Relaxed structures: TiSi2O6

A uniaxial stress strained TiSi2O6 along [100]. Positive strain is tensile. Indices refer to the conventional cell of the ordered crystal (C222). On the hexagonal axes of the simpler crystal in which Ti and Si aren't told apart, [100] is of the type <11-20>. The atoms and the rest of the lattice relaxed, so that the only stress is the imposed one.

TiSi2O6 (C222), -2% uniaxial strain along [100], relaxed in PBEsol (Quantum ESPRESSO):
{"group": "C222", "cell": {"a": 5.051, "b": 9.458, "c": 5.883}, "sites": [["O", "4g", 0, 0.2148, 0], ["O", "8l", 0.1978, 0.3874, 0.3212], ["Si", "4k", 0.25, 0.25, 0.1612], ["Ti", "2c", 0, 0.5, 0.5]]}

TiSi2O6 (C222), -1% uniaxial strain along [100], relaxed in PBEsol (Quantum ESPRESSO):
{"group": "C222", "cell": {"a": 5.102, "b": 9.443, "c": 5.852}, "sites": [["O", "4g", 0, 0.2159, 0], ["O", "8l", 0.1977, 0.3877, 0.3209], ["Si", "4k", 0.25, 0.25, 0.1604], ["Ti", "2c", 0, 0.5, 0.5]]}

TiSi2O6 (C222), +1% uniaxial strain along [100], relaxed in PBEsol (Quantum ESPRESSO):
{"group": "C222", "cell": {"a": 5.205, "b": 9.413, "c": 5.791}, "sites": [["O", "4g", 0, 0.2175, 0], ["O", "8l", 0.1971, 0.3883, 0.3202], ["Si", "4k", 0.25, 0.25, 0.1584], ["Ti", "2c", 0, 0.5, 0.5]]}

TiSi2O6 (C222), +2% uniaxial strain along [100], relaxed in PBEsol (Quantum ESPRESSO):
{"group": "C222", "cell": {"a": 5.257, "b": 9.399, "c": 5.759}, "sites": [["O", "4g", 0, 0.2181, 0], ["O", "8l", 0.1967, 0.3885, 0.3197], ["Si", "4k", 0.25, 0.25, 0.1573], ["Ti", "2c", 0, 0.5, 0.5]]}

TiSi2O6 (C222), +2% uniaxial strain along [100], other dimensions held, relaxed in PBEsol (Quantum ESPRESSO):
{"group": "C222", "cell": {"a": 5.257, "b": 9.428, "c": 5.822}, "sites": [["O", "4g", 0, 0.2183, 0], ["O", "8l", 0.1942, 0.3878, 0.3193], ["Si", "4k", 0.25, 0.25, 0.1571], ["Ti", "2c", 0, 0.5, 0.5]]}
